Relaxed structures: Ti2Cu3

Superlattices of Ti2Cu3 and Hf2Cu3 were built with (100) interfaces. Each has n planes of Ti and then n of Hf, and n was varied. Each stands free: its atoms and lattice relaxed, so the two kinds of layer share one in-plane lattice. The two pure crystals are given unstrained, in the same structure.

Ti2Cu3 (P4/nmm), spin-polarized, relaxed in PBEsol (GPAW):
{"group": "P4/nmm", "origin": 2, "cell": {"a": 3.112, "c": 13.801}, "sites": [["Cu", "2c", 0.25, 0.25, 0.1637], ["Cu", "2c", 0.25, 0.25, 0.5449], ["Cu", "2c", 0.25, 0.25, 0.7447], ["Ti", "2c", 0.25, 0.25, 0.3541], ["Ti", "2c", 0.25, 0.25, 0.9394]]}
